Relaxed structures: MnFeNi2

A uniaxial stress strained MnFeNi2 along [100]. Positive strain is tensile. The atoms and the rest of the lattice relaxed, so that the only stress is the imposed one.

MnFeNi2 (I-4m2), -1.5% uniaxial strain along [100], spin-polarized, not the ground state, relaxed in PBEsol (VASP) (doubtful: the cells may be in different spin or electronic states, so their differences needn't come from the stated change):
{"group": "Imm2", "cell": {"a": 3.421, "b": 3.537, "c": 7.371}, "sites": [["Fe", "2a", 0, 0, 0.0006], ["Mn", "2b", 0, 0.5, 0.25], ["Ni", "2a", 0, 0, 0.5003], ["Ni", "2b", 0, 0.5, 0.749]]}

MnFeNi2 (I-4m2), -0.75% uniaxial strain along [100], spin-polarized, not the ground state, relaxed in PBEsol (VASP) (doubtful: the cells may be in different spin or electronic states, so their differences needn't come from the stated change):
{"group": "Imm2", "cell": {"a": 3.447, "b": 3.52, "c": 7.358}, "sites": [["Fe", "2a", 0, 0, 0.0004], ["Mn", "2b", 0, 0.5, 0.25], ["Ni", "2a", 0, 0, 0.5002], ["Ni", "2b", 0, 0.5, 0.7494]]}

MnFeNi2 (I-4m2), +0.75% uniaxial strain along [100], spin-polarized, not the ground state, relaxed in PBEsol (VASP) (doubtful: the cells may be in different spin or electronic states, so their differences needn't come from the stated change):
{"group": "Imm2", "cell": {"a": 3.489, "b": 3.499, "c": 7.331}, "sites": [["Fe", "2a", 0, 0, 0.0001], ["Mn", "2b", 0, 0.5, 0.25], ["Ni", "2a", 0, 0, 0.5], ["Ni", "2b", 0, 0.5, 0.7499]]}

MnFeNi2 (I-4m2), +1.5% uniaxial strain along [100], spin-polarized, not the ground state, relaxed in PBEsol (VASP) (doubtful):
{"group": "Imm2", "cell": {"a": 3.472, "b": 3.525, "c": 7.32}, "sites": [["Fe", "2a", 0, 0, 0.0003], ["Mn", "2b", 0, 0.5, 0.25], ["Ni", "2a", 0, 0, 0.5001], ["Ni", "2b", 0, 0.5, 0.7496]]}

MnFeNi2 (I-4m2), +1.5% uniaxial strain along [100], other dimensions held, spin-polarized, not the ground state, relaxed in PBEsol (VASP):
{"group": "Imm2", "cell": {"a": 3.473, "b": 3.525, "c": 6.806}, "sites": [["Fe", "2a", 0, 0, 0.9994], ["Mn", "2b", 0, 0.5, 0.2505], ["Ni", "2a", 0, 0, 0.5002], ["Ni", "2b", 0, 0.5, 0.7499]]}
